Computed properties of Zr3Nb3Ga2 (Pmm2)

This crystal was built from Ta3Nb3Pb2 (Pmm2; itself made from Nb3Sn by substitution) by replacing Pb by Ga, then replacing Ta by Zr.

Method
Structure relaxed by PBEsol in the program VASP. Also run on that structure: r2SCAN (GPAW). Relaxed separately: the machine-learned potential PET-MAD-S 1.6.

Computing times, on virtual CPUs of a shared server
Method | k-points | One run
PBEsol (VASP) | 8×8×8 | not given
r2SCAN (GPAW) | 8×8×8 | 7.5 min on 8 CPUs
PET-MAD-S 1.6 | n/a | under 1 s on 1 CPU
One run is the wall time to compute the 8-atom cell from scratch, at fixed geometry with those k-points, plus any analysis of its bands, orbitals and charges, which differs between methods.

The density of states is a broadened average over interpolated bands, and can be 20% or more from the value at the Fermi level itself.

Properties
Method | Formation energy (eV/atom) | Volume per atom (Å³) | Bulk modulus (GPa) | Density of states at E_F (states/eV per atom)
PBEsol | −0.227 | 18.30 | n/a | 1.28
PET-MAD-S 1.6 | −0.264 | 19.01 | 106 | n/a
r2SCAN | n/a | n/a | n/a | 1.14

It has no band gap in PBEsol, and the states at the Fermi level are mainly Nb d and Zr d.

Stability
At 0 K, PET-MAD-S 1.6 finds no imaginary vibration in a supercell of 64 atoms.

Structure
The crystal is orthorhombic (Pmm2). Its primitive cell in fractional coordinates:
a, b, c = 5.342, 5.22, 5.25 Å; α, β, γ = 90°, 90°, 90°
Nb 0 0.5 0.7487
Nb 0.5 0.2479 0.9922
Nb 0.5 0.7521 0.9922
Zr 0 0.5 0.2465
Zr 0.7488 0 0.509
Zr 0.2512 0 0.509
Ga 0 0 0.9999
Ga 0.5 0.5 0.5025